Zr6NiSe2 (P-62m)

Zr6NiSe2 was built from Zr6IrTe2 (P-62m) by replacing Te by Se, then replacing Ir by Ni.

Structure relaxed by r2SCAN in the program VASP. Also run on that structure: LDA (GPAW). Relaxed separately: PBEsol (VASP) and the machine-learned potential SevenNet-l3i5.

Computing times, on virtual CPUs of a shared Intel Xeon server
Method | k-points | One run
r2SCAN (VASP) | 5×5×9 | not given
PBEsol (VASP) | 5×5×9 | not given
LDA (GPAW) | 5×5×9 | 8.2 min on 2 CPUs
SevenNet-l3i5 | n/a | under 1 s on 1 CPU
PBEsol+DMFT (w2dynamics) | 10×6×6 | not given
One run is the wall time to compute the 9-atom cell from scratch, at fixed geometry with those k-points, plus any analysis of its bands, orbitals and charges, which differs between methods. DMFT's k-points and times are for primitive cells, which can have fewer atoms, and one run covers its bands and all the iterations of its loop.

The properties listed below are for a state with no moment on Ni. The density of states is a broadened average over interpolated bands, and can be 20% or more from the value at the Fermi level itself.

The crystal is hexagonal (P-62m). Its primitive cell in POSCAR format:
Zr6NiSe2
1.0
3.7319 -6.4639 0
3.7319 6.4639 0
0 0 3.6288
Zr Se Ni
6 2 1
Direct
0.4155 0 0
0.5845 0.5845 0
0 0.4155 0
0.7544 0 0.5
0.2456 0.2456 0.5
0 0.7544 0.5
0.3333 0.6667 0.5
0.6667 0.3333 0.5
0 0 0

At 0 K, SevenNet-l3i5 finds no imaginary vibration in a supercell of 18 atoms.

Property | Method and value
Formation energy (eV/atom) | r2SCAN gives −0.811, PBEsol gives −0.798, SevenNet-l3i5 gives −0.729
Volume per atom (Å³) | r2SCAN gives 19.45, PBEsol gives 18.86, SevenNet-l3i5 gives 19.57
Bulk modulus (GPa) | SevenNet-l3i5 gives 98
Density of states at E_F (states/eV per atom) | r2SCAN gives 0.56, PBEsol gives 0.63, LDA gives 0.65

It has no band gap in r2SCAN, and the states at the Fermi level are mainly Zr d. Dynamical mean-field theory (PBEsol+DMFT in w2dynamics; U = 8.5 eV and J = 0.93 eV on Ni d; a static U of 3 eV on Se p) describes the paramagnet at 600 K. Such results depend on U and J, and some true Mott insulators stay metals. The paramagnet is a Fermi liquid. It has a mass enhancement of 1.0 and no large unscreened d moment.